Relaxed structures: Hf7TiC8

In Hf7TiC8, one Hf atom in 21 (site 2 of 4) was replaced by Zr or W. All runs used one cell of 48 atoms, in which the atoms and the lattice relaxed.

Hf7TiC8 (R-3m), relaxed in r2SCAN:
{"group": "R-3m", "cell": {"a": 3.259, "c": 63.703}, "sites": [["C", "6c", 0, 0, 0.0633], ["C", "6c", 0, 0, 0.1859], ["C", "6c", 0, 0, 0.3122], ["C", "6c", 0, 0, 0.4388], ["Hf", "3a", 0, 0, 0], ["Hf", "6c", 0, 0, 0.1266], ["Hf", "6c", 0, 0, 0.2489], ["Hf", "6c", 0, 0, 0.3756], ["Ti", "3b", 0, 0, 0.5]]}

Hf7TiC8 (R-3m), relaxed in PBEsol:
{"group": "R-3m", "cell": {"a": 3.236, "c": 63.242}, "sites": [["C", "6c", 0, 0, 0.0633], ["C", "6c", 0, 0, 0.1857], ["C", "6c", 0, 0, 0.3122], ["C", "6c", 0, 0, 0.4388], ["Hf", "3a", 0, 0, 0], ["Hf", "6c", 0, 0, 0.1267], ["Hf", "6c", 0, 0, 0.2489], ["Hf", "6c", 0, 0, 0.3756], ["Ti", "3b", 0, 0, 0.5]]}

Zr substituting for Hf (site 2 of 4) in Hf7TiC8 (R-3m), 1 in 21, relaxed in r2SCAN:
48
Lattice="0 -5.649 0.0001 -4.8922 2.8245 -0.0002 1.6302 -0.9412 -21.2485" pbc="T T T"
C -1.631 -2.824 -19.908
C -3.262 0 -19.908
C 0 0 -19.908
Hf -3.262 -1.882 -18.562
Hf -0.001 -1.883 -18.562
Hf -1.631 0.942 -18.562
C 0 -3.766 -17.222
C -1.631 -0.941 -17.223
C -3.262 1.883 -17.222
Hf -1.632 -2.825 -15.874
Hf -3.262 0.001 -15.874
Hf 0 0 -15.874
C -3.262 -1.872 -14.539
C -0.009 -1.888 -14.538
C -1.622 0.937 -14.539
Hf -0.001 -3.766 -13.179
Hf -1.631 -0.941 -13.179
Zr -3.262 1.883 -13.175
C -1.62 -2.818 -11.837
C -3.262 -0.013 -11.837
C -0.012 0.007 -11.837
Ti -3.262 -1.882 -10.617
Ti -0.001 -1.883 -10.617
Ti -1.63 0.941 -10.617
C 0 -3.766 -9.394
C -1.631 -0.941 -9.394
C -3.262 1.883 -9.395
Hf -1.631 -2.824 -8.066
Hf -3.261 0 -8.066
Hf 0 0 -8.066
C -3.261 -1.883 -6.717
C 0 -1.883 -6.717
C -1.631 0.941 -6.717
Hf 0 -3.766 -5.379
Hf -1.631 -0.942 -5.379
Hf -3.261 1.883 -5.379
C -1.631 -2.825 -4.032
C -3.261 0 -4.032
C 0 0 -4.032
Hf -3.261 -1.883 -2.691
Hf 0 -1.883 -2.691
Hf -1.631 0.941 -2.691
C 0 -3.766 -1.346
C -1.631 -0.942 -1.346
C -3.261 1.883 -1.346
Hf -1.631 -2.824 -0.002
Hf -3.261 0 -0.003
Hf 0 0 -0.002

Zr substituting for Hf (site 2 of 4) in Hf7TiC8 (R-3m), 1 in 21, relaxed in PBEsol:
48
Lattice="0.0001 -5.6073 -0.0001 -4.8562 2.8037 0.0002 1.6194 -0.9349 -21.0924" pbc="T T T"
C -1.618 -2.804 -19.761
C -3.237 0 -19.761
C 0.001 0 -19.761
Hf -3.237 -1.869 -18.424
Hf 0 -1.87 -18.424
Hf -1.618 0.934 -18.424
C 0 -3.738 -17.093
C -1.618 -0.935 -17.093
C -3.237 1.869 -17.092
Hf -1.62 -2.804 -15.754
Hf -3.237 0.001 -15.754
Hf 0.001 -0.001 -15.754
C -3.237 -1.86 -14.426
C -0.008 -1.874 -14.426
C -1.61 0.93 -14.426
Hf 0 -3.738 -13.078
Hf -1.619 -0.935 -13.078
Zr -3.237 1.869 -13.075
C -1.609 -2.798 -11.743
C -3.237 -0.011 -11.743
C -0.01 0.006 -11.743
Ti -3.237 -1.869 -10.539
Ti 0 -1.869 -10.539
Ti -1.618 0.934 -10.539
C 0 -3.738 -9.334
C -1.618 -0.935 -9.334
C -3.237 1.869 -9.334
Hf -1.618 -2.804 -8.011
Hf -3.237 0 -8.011
Hf 0 0 -8.011
C -3.237 -1.869 -6.672
C 0 -1.869 -6.672
C -1.618 0.934 -6.672
Hf 0.001 -3.738 -5.343
Hf -1.618 -0.935 -5.343
Hf -3.237 1.869 -5.343
C -1.618 -2.804 -4.005
C -3.237 0 -4.005
C 0 0 -4.005
Hf -3.237 -1.869 -2.673
Hf 0 -1.869 -2.673
Hf -1.618 0.934 -2.673
C 0 -3.738 -1.337
C -1.619 -0.935 -1.337
C -3.237 1.869 -1.336
Hf -1.619 -2.804 -0.002
Hf -3.237 0 -0.002
Hf 0 0 -0.002

W substituting for Hf (site 2 of 4) in Hf7TiC8 (R-3m), 1 in 21, relaxed in r2SCAN:
48
Lattice="0.0001 -5.6281 -0.0002 -4.8743 2.8142 0.0004 1.6259 -0.9387 -21.1599" pbc="T T T"
Hf 0.001 -3.753 -21.157
Hf -1.624 -0.938 -21.157
Hf 1.626 -0.939 -21.156
C -1.623 -2.815 -19.797
C -3.248 -0.001 -19.796
C 0.001 0 -19.797
Hf -3.248 -1.878 -18.469
Hf 0.002 -1.876 -18.47
Hf -1.625 0.938 -18.469
C 0.001 -3.753 -17.106
C -1.624 -0.938 -17.105
C -3.248 1.875 -17.094
Hf -1.623 -2.815 -15.779
Hf -3.248 -0.001 -15.778
Hf 0.001 0 -15.779
C -3.248 -1.912 -14.412
C 0.032 -1.859 -14.412
C -1.655 0.955 -14.412
Hf 0.001 -3.753 -13.122
Hf -1.624 -0.938 -13.122
W -3.248 1.875 -13.076
C -1.681 -2.848 -11.854
C 0.058 -0.033 -11.854
C -3.249 0.065 -11.854
Ti -3.249 -1.88 -10.6
Ti 0.004 -1.875 -10.6
Ti -1.627 0.939 -10.6
C 0.001 -3.752 -9.406
C -1.624 -0.938 -9.406
C -3.249 1.876 -9.398
Hf -1.627 -2.816 -8.054
Hf -3.249 0.003 -8.054
Hf 0.003 -0.002 -8.054
C -3.249 -1.876 -6.717
C 0 -1.876 -6.717
C -1.624 0.938 -6.717
Hf 0 -3.752 -5.37
Hf -1.625 -0.938 -5.37
Hf -3.249 1.876 -5.368
C -1.625 -2.814 -4.024
C -3.249 0 -4.024
C 0 0 -4.024
Hf -3.25 -1.876 -2.683
Hf 0 -1.876 -2.684
Hf -1.625 0.938 -2.683
C 0 -3.752 -1.331
C -1.625 -0.938 -1.331
C -3.25 1.876 -1.331

W substituting for Hf (site 2 of 4) in Hf7TiC8 (R-3m), 1 in 21, relaxed in PBEsol:
48
Lattice="0.0001 -5.5886 -0.0001 -4.84 2.7944 0.0002 1.6139 -0.9318 -21.0017" pbc="T T T"
Hf 0 -3.726 -20.997
Hf -1.613 -0.932 -20.997
Hf 1.614 -0.932 -20.997
C -1.612 -2.794 -19.65
C -3.226 -0.001 -19.649
C 0 0 -19.65
Hf -3.226 -1.865 -18.328
Hf 0.002 -1.862 -18.328
Hf -1.615 0.932 -18.327
C 0 -3.726 -16.977
C -1.613 -0.932 -16.977
C -3.226 1.863 -16.967
Hf -1.611 -2.793 -15.655
Hf -3.226 -0.003 -15.655
Hf -0.001 0.001 -15.655
C -3.226 -1.901 -14.3
C 0.034 -1.844 -14.3
C -1.646 0.95 -14.3
Hf 0.001 -3.726 -13.016
Hf -1.613 -0.932 -13.016
W -3.226 1.862 -12.988
C -1.663 -2.824 -11.755
C 0.051 -0.029 -11.755
C -3.226 0.058 -11.754
Ti -3.226 -1.864 -10.525
Ti 0.001 -1.862 -10.525
Ti -1.614 0.932 -10.525
C 0.001 -3.726 -9.34
C -1.613 -0.932 -9.34
C -3.226 1.863 -9.335
Hf -1.616 -2.796 -8
Hf -3.227 0.003 -8
Hf 0.002 -0.001 -8
C -3.226 -1.863 -6.67
C 0 -1.863 -6.67
C -1.613 0.931 -6.67
Hf 0 -3.726 -5.333
Hf -1.613 -0.931 -5.333
Hf -3.227 1.863 -5.332
C -1.613 -2.794 -3.996
C -3.227 0 -3.996
C 0 0 -3.996
Hf -3.227 -1.863 -2.664
Hf 0 -1.863 -2.665
Hf -1.613 0.932 -2.664
C 0 -3.726 -1.323
C -1.613 -0.931 -1.323
C -3.227 1.863 -1.323
